Relaxed structures from a DFT study of interstitial Na in Si2ON2 (Cmc21)

They can include metastable forms and reference structures, such as a clean host or a free molecule. Learned potentials proposed many of the starting structures, and made any amorphous part.

A periodic cell (N32NaO16Si32, charge -1), relaxed in DD-RSH-CAM:
81
Lattice="8.8846 -5.5009 0 -8.8846 -5.5009 0 0 -5.5009 -9.712" pbc="T T T"
Si -2.848 -12.993 -9.694
Si 2.818 -7.492 -9.694
O 0.002 -15.465 -9.56
O -4.458 -12.702 -9.571
O 4.427 -12.701 -9.574
O -0.033 -9.963 -9.56
N 2.448 -14.453 -8.963
N -2.479 -8.952 -8.962
N -2.454 -14.468 -8.935
N -6.905 -11.703 -8.941
N -2.011 -11.703 -8.941
N 1.966 -11.7 -8.948
N 6.888 -11.7 -8.948
N 2.423 -8.967 -8.935
Si 1.587 -11.878 -7.261
Si -1.584 -11.83 -7.278
Si -6.03 -9.066 -7.278
Si -2.886 -9.066 -7.277
Si 2.839 -9.101 -7.275
Si 6.014 -9.101 -7.275
Si -1.618 -6.377 -7.261
Si 1.553 -6.328 -7.278
O -0.011 -12.095 -7.103
O -4.458 -9.405 -7.146
O 4.427 -9.335 -7.105
O -0.02 -6.593 -7.103
N -2.469 -13.1 -6.527
N 2.456 -13.111 -6.513
N 1.967 -10.356 -6.521
N 6.886 -10.356 -6.521
N -6.919 -10.343 -6.528
N -1.997 -10.343 -6.528
N -2.487 -7.61 -6.512
N 2.438 -7.598 -6.527
Si -1.615 -10.165 -4.863
Si 1.57 -10.244 -4.858
Si 2.842 -7.446 -4.869
Si 6.012 -7.446 -4.869
Si -1.601 -4.743 -4.858
Si 1.584 -4.664 -4.862
Si -5.632 -7.433 -4.805
Si -3.284 -7.432 -4.805
O 4.427 -7.222 -4.671
O -0.016 -9.979 -4.646
O -0.015 -4.481 -4.646
N -2.012 -11.683 -4.104
N 2.081 -11.698 -4.11
N -6.359 -8.954 -4.113
N -2.558 -8.955 -4.114
N 2.416 -8.933 -4.102
N 6.439 -8.933 -4.102
N -2.113 -6.197 -4.109
N 1.982 -6.182 -4.104
O -4.459 -7.312 -3.487
Si -2.933 -9.083 -2.453
Si 2.82 -9.051 -2.452
Si -7.297 -6.363 -2.487
Si -1.619 -6.363 -2.486
Si 1.548 -6.31 -2.455
Si 7.306 -6.31 -2.455
Si -2.851 -3.55 -2.452
Si 2.902 -3.582 -2.453
O 0.006 -12.069 -2.289
O 4.427 -9.3 -2.267
O -0.037 -6.568 -2.289
O 4.427 -3.987 -2.07
Na -4.458 -5.982 -1.856
N 2.048 -10.381 -1.666
N -1.982 -10.333 -1.681
N 2.402 -7.588 -1.667
N 6.451 -7.589 -1.668
N -2.081 -4.88 -1.666
N 1.951 -4.832 -1.681
N -6.465 -7.613 -1.638
N -2.45 -7.613 -1.638
Si 2.84 -7.453 -0.005
Si -7.302 -4.715 -0.009
Si -1.614 -4.715 -0.009
Si 1.552 -4.722 -0.019
Si 7.302 -4.723 -0.019
Si -2.872 -1.953 -0.005

A periodic cell (N32NaO16Si32, charge -3), relaxed in DD-RSH-CAM:
81
Lattice="8.8846 -5.5009 0 -8.8846 -5.5009 0 0 -5.5009 -9.712" pbc="T T T"
Si -7.307 -10.171 -9.683
Si -1.622 -10.15 -9.693
Si 1.556 -10.127 -9.706
Si 2.849 -7.372 -9.674
O -0.021 -15.445 -9.53
O -4.443 -12.657 -9.492
O 4.385 -12.66 -9.531
O -0.037 -9.887 -9.486
N 2.419 -14.345 -8.973
N 6.745 -11.586 -8.984
N -2.435 -14.365 -8.947
N -6.887 -11.633 -8.918
N -2.017 -11.636 -8.914
N 1.957 -11.62 -8.941
N -2.497 -8.87 -8.942
N 2.463 -8.89 -8.929
O -0.099 -6.878 -7.673
Si -1.57 -6.318 -7.358
Si -1.602 -11.797 -7.274
Si 1.572 -11.76 -7.285
Si 6.095 -9.106 -7.269
Si -6.072 -8.982 -7.307
Si -2.889 -9.01 -7.289
Si 2.91 -9.037 -7.282
Si 1.394 -6.343 -7.198
O -0.017 -11.986 -7.07
O 4.493 -9.347 -7.089
O -4.47 -9.269 -7.049
N -6.881 -10.275 -6.637
N -2.428 -13.086 -6.503
N 2.436 -13.003 -6.52
N -2.053 -10.308 -6.506
N 1.986 -10.278 -6.514
N 7.023 -10.337 -6.537
N 2.501 -7.568 -6.524
N -2.474 -7.543 -6.533
Si 0.983 -5.216 -5.28
Si -1.605 -10.142 -4.856
Si 1.566 -10.144 -4.857
Si -2.898 -7.357 -4.878
Si 2.834 -7.428 -4.85
Na -4.777 -10.315 -4.802
Si 6.078 -7.493 -4.837
Si -6.064 -7.419 -4.823
O -0.03 -9.871 -4.686
O 4.47 -7.177 -4.664
O -4.469 -7.071 -4.734
Si -1.18 -4.744 -4.745
N -2.008 -11.642 -4.094
N 1.952 -11.615 -4.079
N -2.568 -8.918 -4.127
N 2.443 -8.906 -4.087
N 6.586 -8.935 -4.067
N -6.394 -8.833 -4.052
N -1.975 -6.198 -4.111
N 2.008 -6.134 -4.104
O -0.183 -5.066 -3.132
Si -1.368 -6.176 -2.476
Si 1.325 -6.118 -2.512
Si -2.895 -8.967 -2.416
Si 2.839 -8.961 -2.413
Si -7.302 -6.257 -2.409
Si 7.289 -6.27 -2.424
Si -2.846 -3.566 -2.437
Si 2.809 -3.493 -2.445
O 4.435 -9.249 -2.307
O -0.013 -12 -2.233
O -4.466 -9.31 -2.222
O 0.002 -6.932 -1.916
N -2.003 -10.265 -1.691
N -2.484 -7.49 -1.692
N 2.461 -7.45 -1.727
N 6.411 -7.54 -1.672
N 1.987 -10.261 -1.648
N -6.444 -7.508 -1.619
N -2.12 -4.834 -1.571
N 1.976 -4.759 -1.619
Si 2.798 -7.364 -0.074
Si -2.866 -7.386 -0.038
Si 7.278 -4.637 -0.021
Si -2.927 -1.884 -0.023

A periodic cell (N32NaO16Si32, charge -4, net moment 1 μB), relaxed in DD-RSH-CAM:
81
Lattice="8.8846 -5.5009 0 -8.8846 -5.5009 0 0 -5.5009 -9.712" pbc="T T T"
Si 2.88 -12.957 -9.703
Si -7.24 -10.268 -9.688
O 0.069 -15.467 -9.479
O 4.478 -12.704 -9.545
O -0.024 -9.947 -9.467
O -4.425 -12.252 -9.206
N -6.872 -11.77 -9.003
N -1.957 -11.792 -9.01
N 6.959 -11.72 -8.972
N -2.471 -8.995 -9.006
N 2.501 -14.459 -8.94
N -2.315 -14.442 -8.88
N 2.008 -11.718 -8.91
N 2.372 -8.944 -8.896
Si -1.587 -11.879 -7.36
Si 1.663 -6.355 -7.361
Si 1.584 -11.845 -7.261
Si -2.836 -9.107 -7.33
Si 2.867 -9.095 -7.303
Si 6.06 -9.112 -7.295
Si -6.014 -9.046 -7.254
Si -1.496 -6.36 -7.325
O -0.006 -12.076 -7.09
O 4.465 -9.352 -7.111
O -4.418 -9.264 -7.089
O 0.077 -6.567 -7.1
N -2.025 -10.403 -6.562
N -2.279 -7.666 -6.592
N -2.423 -13.13 -6.503
N 2.42 -13.088 -6.504
N -6.844 -10.377 -6.54
N 6.931 -10.386 -6.521
N 1.97 -10.327 -6.515
N 2.501 -7.604 -6.512
O -4.348 -6.844 -5.341
Si -2.89 -7.422 -4.979
Si 1.508 -10.16 -4.878
Si -1.656 -10.148 -4.891
Si 2.881 -7.459 -4.856
Si 6.065 -7.452 -4.858
Si -1.55 -4.753 -4.868
Si 1.657 -4.731 -4.865
Si -5.86 -7.334 -4.801
O -0.069 -9.829 -4.721
O 4.477 -7.265 -4.651
O 0.033 -4.49 -4.636
N -6.433 -8.932 -4.204
N -2.591 -8.914 -4.203
N -1.968 -11.672 -4.101
N 1.889 -11.621 -4.131
N 2.445 -8.937 -4.093
N 6.507 -8.947 -4.089
N -1.995 -6.215 -4.117
N 2.009 -6.226 -4.09
Si -5.371 -8.32 -2.902
Si -3.292 -9.148 -2.471
Si -1.597 -6.459 -2.455
Na 0.363 -3.4 -2.451
Si 2.869 -9.073 -2.436
Si -7.262 -6.287 -2.445
Si 1.574 -6.325 -2.4
Si 7.306 -6.259 -2.421
Si -2.83 -3.614 -2.44
O 0.015 -12.131 -2.272
O 4.468 -9.352 -2.281
O -0.011 -6.742 -2.349
N 1.983 -10.302 -1.668
N -2.53 -7.633 -1.713
N 2.489 -7.604 -1.656
N 6.482 -7.616 -1.685
N -6.407 -7.534 -1.687
N -1.902 -4.87 -1.715
N -1.922 -10.313 -1.646
N 1.836 -4.915 -1.616
O 4.491 -3.184 -0.57
Si -3.125 -7.625 -0.08
Si 3.163 -2.138 -0.088
Si -1.579 -4.806 -0.006
Si 1.582 -4.732 -0.009
Si 7.368 -4.684 -0.016
Si -2.826 -1.968 -0.019

A periodic cell (N32NaO16Si32, charge -5), relaxed in DD-RSH-CAM:
81
Lattice="8.8846 -5.5009 0 -8.8846 -5.5009 0 0 -5.5009 -9.712" pbc="T T T"
Si -7.678 -10.272 -9.68
Si -2.982 -13.051 -9.483
O 4.459 -12.712 -9.539
O 0.022 -9.925 -9.533
N -2.002 -14.513 -9.03
N 2.348 -14.42 -8.956
N -6.94 -11.744 -9.013
N 2.022 -11.656 -8.957
N 7.016 -11.708 -8.988
N -2.435 -8.905 -8.957
N 2.527 -8.913 -8.999
N -1.996 -11.634 -8.928
O 0.383 -4.848 -8.109
Si 5.866 -8.791 -7.603
Si 1.331 -6.126 -7.412
Si 1.602 -11.751 -7.301
Si -1.618 -11.743 -7.281
Si -6.053 -9.074 -7.322
Si -2.875 -9.002 -7.31
Si 2.866 -8.975 -7.305
Si -1.563 -6.243 -7.294
O -4.459 -9.267 -7.173
O 0.003 -12.002 -7.131
O 4.41 -9.38 -7.023
Na -0.202 -14.241 -6.906
O -0.077 -6.802 -6.862
N 2.412 -7.51 -6.56
N -2.302 -13.075 -6.462
N 2.384 -13.076 -6.522
N -2.021 -10.263 -6.51
N 1.961 -10.269 -6.543
N 6.838 -10.288 -6.534
N -2.549 -7.515 -6.534
N -6.761 -10.348 -6.434
Si 1.542 -10.157 -4.86
Si -2.932 -7.422 -4.862
Si 2.861 -7.439 -4.92
Si -1.653 -4.712 -4.897
Si -1.627 -10.162 -4.826
Si -6.116 -7.401 -4.834
Si 6.067 -7.433 -4.849
Si 1.598 -4.718 -4.846
O -0.016 -4.494 -4.779
O -0.041 -9.835 -4.711
O -4.521 -7.155 -4.675
O 4.458 -7.19 -4.727
N -1.982 -11.652 -4.11
N 1.876 -11.652 -4.124
N -6.459 -8.925 -4.1
N -2.532 -8.907 -4.087
N 2.45 -8.916 -4.095
N 6.409 -8.943 -4.084
N -2.046 -6.183 -4.065
N 2.002 -6.193 -4.069
O -0.06 -2.079 -2.994
Si -7.776 -6.432 -2.457
Si 7.662 -6.441 -2.486
Si 2.803 -9.16 -2.395
Si -2.863 -9.097 -2.37
Si -1.643 -6.37 -2.384
Si 1.57 -6.347 -2.424
Si -2.86 -3.549 -2.418
Si 2.803 -3.529 -2.433
O -0.022 -6.563 -2.264
O -4.494 -9.276 -2.232
O 4.43 -9.297 -2.242
N -1.985 -10.398 -1.743
N 1.907 -10.37 -1.665
N -6.626 -7.604 -1.708
N 2.438 -7.6 -1.66
N 6.481 -7.581 -1.676
N 1.988 -4.856 -1.676
N -2.003 -4.841 -1.656
N -2.45 -7.621 -1.604
Si -1.198 -10.275 -0.186
O -4.498 -7.005 -0.236
Si 2.842 -1.877 -0.127
Si 2.862 -7.482 -0.006
Si -1.58 -4.686 -0.004
Si 1.614 -4.656 -0.019
Si -2.805 -1.895 -0.042

A periodic cell (N32NaO16Si32, net moment 1 μB), relaxed in DD-RSH-CAM:
81
Lattice="8.8846 -5.5009 0 -8.8846 -5.5009 0 0 -5.5009 -9.712" pbc="T T T"
Si -2.884 -12.903 -9.664
Si -1.579 -10.219 -9.665
Si 7.278 -10.186 -9.701
Si -2.807 -7.443 -9.709
Na -0.003 -13.056 -9.588
O -0.009 -15.356 -9.544
O -4.463 -12.653 -9.515
O 4.496 -12.702 -9.524
O 0.022 -9.997 -9.528
N 2.412 -14.387 -8.963
N 2.08 -11.653 -8.99
N 2.442 -8.903 -8.954
N -2.455 -14.414 -8.922
N -6.925 -11.663 -8.95
N -1.961 -11.695 -8.877
N 6.919 -11.667 -8.929
N -2.417 -8.915 -8.94
O 0.092 -12.296 -7.463
Si 1.625 -11.835 -7.326
Si -6.036 -9.057 -7.298
Si 2.84 -9.071 -7.292
Si 5.991 -9.064 -7.26
Si -2.891 -9.03 -7.299
Si -1.592 -6.306 -7.26
Si 1.562 -6.313 -7.282
O -4.468 -9.323 -7.164
Si -1.461 -11.819 -7.073
O 4.409 -9.371 -7.102
O -0.011 -6.571 -7.071
N -2.512 -13.094 -6.493
N 2.509 -13.06 -6.523
N -6.919 -10.314 -6.529
N -2.021 -10.255 -6.547
N 1.925 -10.33 -6.542
N 6.892 -10.318 -6.5
N 2.446 -7.576 -6.525
N -2.499 -7.543 -6.515
Si -1.54 -10.272 -4.909
Si 1.551 -10.194 -4.862
Si -5.991 -7.427 -4.857
Si 2.854 -7.444 -4.863
Si 1.57 -4.671 -4.862
Si -2.84 -7.463 -4.834
Si 6.005 -7.441 -4.832
Si -1.583 -4.68 -4.84
O 0.005 -9.882 -4.578
O -4.42 -7.184 -4.611
O 4.42 -7.196 -4.638
O -0.003 -4.413 -4.643
N 1.995 -11.675 -4.099
N -2.416 -8.951 -4.09
N -6.415 -8.922 -4.104
N 2.46 -8.939 -4.104
N 6.419 -8.937 -4.062
N -1.958 -6.185 -4.071
N 1.961 -6.178 -4.105
N -2.082 -11.663 -4.027
Si -2.841 -9.069 -2.44
Si 2.874 -9.075 -2.448
Si -7.318 -6.315 -2.446
Si -1.58 -6.319 -2.408
Si 1.592 -6.304 -2.443
Si 7.287 -6.313 -2.418
Si -2.853 -3.578 -2.404
Si 2.882 -3.55 -2.446
O -0.009 -12.051 -2.24
O -4.429 -9.287 -2.231
O 4.445 -9.318 -2.207
O 0.015 -6.587 -2.139
N 1.986 -10.326 -1.671
N -6.44 -7.571 -1.67
N 2.46 -7.578 -1.672
N 2.004 -4.816 -1.686
N -2.003 -10.332 -1.635
N -2.418 -7.592 -1.614
N 6.463 -7.597 -1.643
N -1.991 -4.844 -1.627
Si 2.937 -7.426 -0.031
Si -7.307 -4.684 -0.017
Si 1.607 -4.67 -0.025
Si 2.849 -1.918 -0.011

A periodic cell (N32NaO16Si32, charge -2, net moment 1 μB), relaxed in HSE06:
81
Lattice="8.8846 -5.5009 0 -8.8846 -5.5009 0 0 -5.5009 -9.712" pbc="T T T"
O 0.034 -9.881 -9.648
O 0.014 -15.42 -9.546
O 4.46 -12.665 -9.495
O -4.382 -12.379 -9.305
N 2.488 -14.466 -8.971
N -6.856 -11.754 -9.01
N -1.893 -11.712 -9.011
N 1.982 -11.709 -8.953
N 6.938 -11.669 -9.005
N -2.442 -8.943 -9.008
N -2.414 -14.402 -8.95
N 2.337 -8.909 -8.853
Si 1.64 -6.371 -7.363
Si 1.603 -11.86 -7.283
Si -1.551 -11.839 -7.339
Si -5.999 -9.109 -7.303
Si -2.832 -9.077 -7.333
Si 2.865 -9.094 -7.276
Si 6.044 -9.078 -7.317
Si -1.524 -6.323 -7.345
O 0.019 -12.153 -7.063
O -4.407 -9.378 -7.098
O 4.465 -9.399 -7.089
O 0.044 -6.64 -7.104
N -2.466 -13.073 -6.551
N -1.919 -10.328 -6.584
N 6.983 -10.321 -6.555
N -2.438 -7.569 -6.597
N 2.482 -13.12 -6.531
N -6.884 -10.37 -6.544
N 1.991 -10.367 -6.511
N 2.507 -7.597 -6.508
Si -1.582 -10.154 -4.896
Si 1.581 -10.212 -4.86
Si 2.882 -7.453 -4.857
Si -2.859 -7.419 -4.922
Si 6.044 -7.431 -4.889
Si -1.51 -4.698 -4.888
Si 1.692 -4.683 -4.856
Si -5.973 -7.464 -4.849
O -4.417 -6.981 -4.816
O 0.005 -9.878 -4.65
O 4.468 -7.19 -4.625
O 0.072 -4.359 -4.59
N -2.513 -8.92 -4.194
N -1.961 -11.667 -4.145
N 1.956 -11.712 -4.114
N -6.28 -8.965 -4.099
N 2.489 -8.957 -4.105
N 6.468 -8.934 -4.126
N -1.907 -6.197 -4.143
N 1.995 -6.205 -4.104
Si -3.254 -9.068 -2.561
Si -1.564 -6.389 -2.457
Si 7.246 -6.239 -2.459
Si -2.867 -3.588 -2.47
Si 2.865 -9.095 -2.44
Si -7.291 -6.334 -2.436
Si 1.644 -6.298 -2.424
Si 3.4 -3.57 -2.352
O -0.04 -12.104 -2.259
Na 0.242 -3.395 -2.339
O 4.453 -9.412 -2.238
O 0.041 -6.598 -2.229
N -2.072 -10.273 -1.716
N 1.953 -10.325 -1.696
N -6.457 -7.597 -1.727
N -2.511 -7.581 -1.715
N 2.509 -7.594 -1.679
N 6.419 -7.583 -1.715
N -1.908 -4.816 -1.738
N 2.068 -4.822 -1.685
O 4.149 -3.424 -0.782
Si -2.918 -7.449 -0.057
Si 7.298 -4.645 -0.08
Si 3.109 -2.14 -0.123
Si 2.876 -7.463 -0.008
Si -7.28 -4.765 -0.007
Si -1.549 -4.716 -0.046
Si 1.654 -4.692 -0.024
Si -2.846 -1.928 -0.037

A periodic cell (N32NaO16Si32, charge -1), relaxed in HSE06:
81
Lattice="8.8846 -5.5009 0 -8.8846 -5.5009 0 0 -5.5009 -9.712" pbc="T T T"
Si -1.596 -10.24 -9.693
Si 1.628 -10.241 -9.693
O 0.016 -15.379 -9.547
O -4.446 -12.647 -9.536
O 4.478 -12.647 -9.535
O 0.016 -9.911 -9.539
N -2.483 -14.458 -8.959
N 2.514 -14.457 -8.96
N -6.929 -11.708 -8.975
N 6.96 -11.708 -8.976
N -2.459 -8.956 -8.952
N 2.49 -8.956 -8.952
N -1.961 -11.728 -8.943
N 1.993 -11.728 -8.942
Si -1.568 -11.864 -7.277
Si 1.599 -11.864 -7.276
Si -6.026 -9.138 -7.264
Si -2.863 -9.088 -7.281
Si 2.893 -9.087 -7.281
Si 6.056 -9.138 -7.263
Si -1.553 -6.326 -7.281
Si 1.583 -6.326 -7.281
O 0.015 -12.156 -7.064
O -4.43 -9.415 -7.065
O 4.46 -9.414 -7.064
O 0.015 -6.723 -7.106
N -2.477 -13.103 -6.534
N 2.508 -13.102 -6.534
N -6.933 -10.354 -6.525
N 6.964 -10.355 -6.525
N -1.937 -10.342 -6.543
N 1.968 -10.342 -6.543
N -2.484 -7.584 -6.543
N 2.515 -7.584 -6.542
Si -1.565 -10.184 -4.875
Si 1.596 -10.185 -4.875
Si -6.017 -7.489 -4.861
Si 6.049 -7.489 -4.861
Si -2.836 -7.406 -4.866
Si 2.868 -7.406 -4.866
Si -1.147 -4.68 -4.813
Si 1.18 -4.681 -4.812
O 0.016 -9.905 -4.636
O -4.435 -7.184 -4.607
O 4.467 -7.185 -4.606
N -1.967 -11.685 -4.118
N 1.998 -11.685 -4.117
N -6.523 -8.953 -4.121
N 6.555 -8.953 -4.121
N -2.46 -8.936 -4.121
N 2.49 -8.936 -4.122
N -1.871 -6.206 -4.128
N 1.902 -6.207 -4.128
O 0.018 -4.577 -3.455
Si -2.867 -9.062 -2.462
Si 2.897 -9.061 -2.462
Si -7.262 -6.298 -2.458
Si -1.5 -6.335 -2.461
Si 1.531 -6.335 -2.461
Si 7.292 -6.297 -2.459
Si -2.82 -3.62 -2.492
Si 2.851 -3.62 -2.492
O -4.45 -9.365 -2.271
O 4.481 -9.366 -2.272
O 0.015 -12.06 -2.241
O 0.015 -6.785 -2.046
Na 0.014 -3.223 -1.82
N -1.994 -10.33 -1.677
N 2.025 -10.33 -1.678
N -6.474 -7.625 -1.677
N -2.479 -7.574 -1.694
N 2.511 -7.574 -1.694
N 6.505 -7.625 -1.678
N -1.979 -4.864 -1.641
N 2.011 -4.864 -1.641
Si -2.864 -7.465 -0.025
Si 2.895 -7.464 -0.025
Si -7.284 -4.691 -0.009
Si 7.316 -4.691 -0.009
Si -2.828 -1.955 -0.014
Si 2.859 -1.954 -0.013

A periodic cell (N32NaO16Si32, charge -2, net moment 1 μB), relaxed in DD-RSH-CAM:
81
Lattice="8.8846 -5.5009 0 -8.8846 -5.5009 0 0 -5.5009 -9.712" pbc="T T T"
O 0.037 -9.923 -9.662
O 0.015 -15.459 -9.551
O 4.461 -12.721 -9.534
O -4.375 -12.419 -9.328
N 2.468 -14.463 -8.962
N -6.845 -11.748 -8.996
N -1.899 -11.708 -9.002
N 6.918 -11.672 -8.993
N -2.419 -8.942 -8.994
N -2.408 -14.41 -8.948
N 2.005 -11.706 -8.946
N 2.325 -8.911 -8.848
Si 1.637 -6.358 -7.355
Si -1.549 -11.833 -7.334
Si 1.607 -11.846 -7.283
Si -6.001 -9.096 -7.3
Si -2.831 -9.07 -7.328
Si 2.862 -9.083 -7.276
Si 6.042 -9.071 -7.316
Si -1.528 -6.314 -7.339
O 0.024 -12.087 -7.085
O -4.409 -9.315 -7.127
O 4.462 -9.338 -7.099
O 0.042 -6.576 -7.118
N -1.952 -10.337 -6.573
N -2.408 -7.575 -6.585
N -2.433 -13.082 -6.543
N 2.454 -13.119 -6.525
N -6.857 -10.368 -6.534
N 2.017 -10.366 -6.503
N 6.955 -10.325 -6.543
N 2.475 -7.6 -6.501
Si -1.585 -10.167 -4.894
Si 1.585 -10.216 -4.861
Si -5.975 -7.47 -4.852
Si 2.878 -7.456 -4.859
Si -2.854 -7.429 -4.92
Si 6.045 -7.439 -4.888
Si -1.516 -4.704 -4.882
Si 1.69 -4.686 -4.851
O -4.415 -7.046 -4.848
O 0.004 -9.938 -4.685
O 4.466 -7.239 -4.67
O 0.069 -4.406 -4.61
N -2.484 -8.917 -4.183
N -1.984 -11.668 -4.134
N 1.99 -11.7 -4.106
N -6.308 -8.955 -4.093
N 2.462 -8.948 -4.097
N 6.483 -8.931 -4.114
N -1.937 -6.191 -4.132
N 2.016 -6.2 -4.096
Si -3.233 -9.076 -2.563
Si -1.57 -6.385 -2.455
Si 7.26 -6.247 -2.457
Si -2.867 -3.581 -2.465
Si 2.857 -9.083 -2.438
Si -7.286 -6.325 -2.439
Si 1.636 -6.293 -2.424
O -0.028 -12.096 -2.3
O 4.448 -9.351 -2.264
O 0.032 -6.559 -2.257
Si 3.392 -3.543 -2.339
Na 0.259 -3.382 -2.331
N -2.049 -10.288 -1.706
N 1.967 -10.325 -1.688
N -6.472 -7.586 -1.716
N -2.495 -7.592 -1.703
N 2.477 -7.596 -1.669
N 6.449 -7.59 -1.703
N -1.933 -4.823 -1.726
N 2.067 -4.825 -1.68
O 4.111 -3.405 -0.803
Si 7.305 -4.658 -0.072
Si 3.101 -2.151 -0.12
Si -2.9 -7.452 -0.047
Si 2.874 -7.469 -0.008
Si -7.28 -4.769 -0.003
Si -1.546 -4.72 -0.043
Si 1.655 -4.698 -0.021
Si -2.842 -1.939 -0.034

A periodic cell (N32NaO16Si32, charge -1), relaxed in DD-RSH-CAM:
81
Lattice="8.8846 -5.5009 0 -8.8846 -5.5009 0 0 -5.5009 -9.712" pbc="T T T"
Si -1.594 -10.243 -9.695
Si 1.626 -10.244 -9.697
O 0.016 -15.454 -9.568
O -4.443 -12.715 -9.557
O 4.475 -12.715 -9.558
O 0.016 -9.955 -9.573
N -6.894 -11.704 -8.96
N 6.925 -11.703 -8.963
N -2.448 -14.452 -8.947
N 2.479 -14.452 -8.949
N -1.987 -11.718 -8.937
N 2.018 -11.718 -8.935
N -2.43 -8.952 -8.942
N 2.46 -8.952 -8.944
Si -1.572 -11.854 -7.277
Si 1.603 -11.855 -7.275
Si -6.029 -9.128 -7.262
Si -2.857 -9.08 -7.278
Si 2.888 -9.079 -7.28
Si 6.06 -9.13 -7.26
Si -1.558 -6.315 -7.277
Si 1.588 -6.316 -7.275
O 0.015 -12.086 -7.103
O -4.431 -9.342 -7.103
O 4.461 -9.342 -7.102
O 0.015 -6.653 -7.147
N -2.445 -13.107 -6.522
N 2.477 -13.107 -6.52
N -6.9 -10.36 -6.512
N -1.97 -10.35 -6.528
N 2.002 -10.35 -6.53
N 6.93 -10.361 -6.51
N -2.446 -7.594 -6.528
N 2.478 -7.594 -6.526
Si -1.57 -10.195 -4.869
Si 1.601 -10.197 -4.87
Si -6.012 -7.493 -4.857
Si 6.044 -7.494 -4.859
Si -2.826 -7.413 -4.862
Si 2.858 -7.412 -4.861
Si -1.156 -4.681 -4.803
Si 1.188 -4.682 -4.805
O 0.016 -9.972 -4.672
O -4.426 -7.229 -4.646
O 4.458 -7.229 -4.646
N -1.994 -11.683 -4.104
N 2.024 -11.683 -4.102
N -6.523 -8.947 -4.109
N -2.433 -8.933 -4.105
N 2.463 -8.933 -4.108
N 6.554 -8.947 -4.108
N -1.888 -6.201 -4.114
N 1.918 -6.201 -4.112
O 0.018 -4.552 -3.492
Si -2.86 -9.062 -2.454
Si 2.891 -9.06 -2.457
Si -7.263 -6.301 -2.452
Si -1.509 -6.334 -2.455
Si 1.539 -6.335 -2.453
Si 7.293 -6.3 -2.454
Si -2.827 -3.613 -2.486
Si 2.858 -3.612 -2.487
O 0.015 -12.049 -2.266
O -4.445 -9.32 -2.287
O 4.475 -9.32 -2.288
O 0.015 -6.73 -2.069
Na 0.016 -3.23 -1.851
N -2.005 -10.34 -1.667
N 2.037 -10.339 -1.669
N -6.489 -7.631 -1.665
N -2.456 -7.583 -1.681
N 2.489 -7.583 -1.679
N 6.521 -7.63 -1.667
N -1.989 -4.862 -1.64
N 2.021 -4.862 -1.642
Si -2.858 -7.475 -0.019
Si 2.89 -7.473 -0.018
Si -7.282 -4.704 -0.005
Si 7.314 -4.702 -0.004
Si -2.829 -1.964 -0.009
Si 2.861 -1.963 -0.008

A periodic cell (N32NaO16Si32, charge -2, atomic moments summing to 0.3 μB), relaxed in r2SCAN:
81
Lattice="8.8846 -5.5009 0 -8.8846 -5.5009 0 0 -5.5009 -9.712" pbc="T T T"
O -4.48 -12.645 -9.677
O 4.436 -12.651 -9.546
O -0.025 -9.924 -9.491
O -0.034 -15.056 -9.272
N -2.537 -14.497 -9.038
N 2.449 -14.499 -9.002
N -2.007 -11.71 -9.015
N 1.957 -11.714 -8.968
N 2.454 -8.954 -8.953
N -2.508 -8.932 -9.01
N -6.79 -11.655 -8.853
N 6.871 -11.666 -8.95
Si 6.007 -9.107 -7.368
Si 1.559 -11.854 -7.3
Si -1.613 -11.839 -7.341
Si -6.074 -9.116 -7.348
Si -2.917 -9.081 -7.347
Si 2.847 -9.109 -7.286
Si -1.599 -6.336 -7.318
Si 1.578 -6.345 -7.271
O -0.033 -12.129 -7.102
O -4.484 -9.401 -7.086
O 4.43 -9.413 -7.079
O -0.018 -6.662 -7.073
N -2.521 -13.095 -6.597
N -2.002 -10.328 -6.604
N 6.917 -10.331 -6.555
N -2.546 -7.576 -6.559
N 2.447 -13.112 -6.539
N 1.961 -10.363 -6.531
N -6.955 -10.341 -6.508
N 2.466 -7.611 -6.512
Si -1.588 -10.175 -4.929
Si -2.936 -7.456 -4.891
Si 2.868 -7.459 -4.859
Si 6.032 -7.416 -4.91
Si -1.604 -4.69 -4.893
Si 1.56 -4.701 -4.854
Si 1.528 -10.204 -4.85
O -0.03 -9.719 -4.819
Si -6.138 -7.423 -4.849
O -4.517 -7.104 -4.578
O 4.446 -7.127 -4.65
O -0.027 -4.448 -4.614
N -1.915 -11.685 -4.21
N -2.555 -8.962 -4.152
N 1.833 -11.704 -4.095
N 2.486 -8.958 -4.109
N -6.448 -8.946 -4.1
N 6.398 -8.928 -4.149
N -2.02 -6.196 -4.133
N 1.961 -6.204 -4.104
Si 7.683 -6.332 -2.569
Si -2.89 -9.143 -2.462
Si -1.574 -6.347 -2.476
Si -2.803 -3.497 -2.462
Si 2.852 -9.085 -2.431
Si 1.581 -6.345 -2.438
Si 2.771 -3.532 -2.417
O 4.482 -9.358 -2.257
Si -7.86 -6.286 -2.349
Na -4.679 -6.167 -2.314
O -4.504 -9.305 -2.218
O -0.007 -6.669 -2.244
N -1.936 -10.342 -1.739
N 2.022 -10.344 -1.704
N -6.572 -7.559 -1.672
N -2.529 -7.575 -1.748
N 2.494 -7.572 -1.691
N 6.506 -7.528 -1.719
N -1.975 -4.839 -1.72
N 1.926 -4.841 -1.677
O 0.207 -0.563 -0.747
Si -2.886 -7.496 -0.055
Si -7.524 -4.838 -0.089
Si 7.442 -4.747 -0.09
Si -2.85 -1.899 -0.078
Si 2.849 -7.503 -0.005
Si -1.607 -4.692 -0.039
Si 1.562 -4.71 -0.004
Si 2.777 -1.936 -0.02
